BiP5 (Cm)

BiP5 was built from AsP5 (Cm) by replacing As by Bi.

VASP relaxed the cell in r2SCAN+D3(BJ), with PBE PAW potentials (P, Bi_d), a 450 eV cutoff, Gaussian smearing of 0.1 eV. That geometry also served for the hybrid HSE06+D3(BJ) (VASP) and TASK (VASP). A copy was also relaxed with rev-vdW-DF2 (VASP).

Computing times, on virtual CPUs of a shared Intel Xeon server
Method | k-points | One run
r2SCAN+D3(BJ) (VASP) | 11×11×11 | 4.3 min on 6 CPUs
rev-vdW-DF2 (VASP) | 11×11×11 | 3.3 min on 2 CPUs
TASK (VASP) | 11×11×11 | 3.5 min on 4 CPUs
HSE06+D3(BJ) (VASP) | 5×5×5 | 11 min on 16 CPUs
One run is the wall time to compute the 6-atom cell from scratch, at fixed geometry with those k-points, plus any analysis of its bands, orbitals and charges, which differs between methods. Semilocal runs correct the energies, forces and stresses of HSE06+D3(BJ) (VASP) for a coarse k-mesh, and a single run's time leaves them out.

Spin-orbit coupling is left out of the properties listed below, though the crystal holds Bi. The formation energy's elemental references include orthorhombic P. TASK is a meta-GGA for band gaps, whose exchange depends strongly on the kinetic energy density, with LDA correlation. The HSE06+D3(BJ) k-mesh is coarse, which can put its gap about 0.05 eV off.

The crystal is monoclinic (Cm). Its primitive cell in POSCAR format:
BiP5
1.0
0 -3.502 0
-5.3866 1.751 -0.1358
-0.9912 1.751 -6.8833
P Bi
5 1
Direct
0.9551 0.4115 0.4986
0.7341 0.629 0.8392
0.5953 0.9242 0.2664
0.403 0.5138 0.2922
0.1967 0.7568 0.6366
0.0276 0.0648 0.9905

Property | Method and value
Band gap (eV) | r2SCAN+D3(BJ) gives 0.32, HSE06+D3(BJ) gives 0.64, rev-vdW-DF2 gives 0.04, TASK gives 0.49
Formation energy (eV/atom) | r2SCAN+D3(BJ) gives 0.109, rev-vdW-DF2 gives 0.093
Volume per atom (Å³) | r2SCAN+D3(BJ) gives 21.56, rev-vdW-DF2 gives 21.22
Bulk modulus (GPa) | rev-vdW-DF2 gives 35
Shear modulus (GPa) | rev-vdW-DF2 gives 23
Highest phonon at Γ (cm⁻¹) | rev-vdW-DF2 gives 423

In r2SCAN+D3(BJ) the gap is indirect; the valence edge is mainly P p; the conduction edge is mainly P p and P s.

At 0 K, rev-vdW-DF2 finds no imaginary vibration at the zone centre. In r2SCAN+D3(BJ) it is unstable against its elements.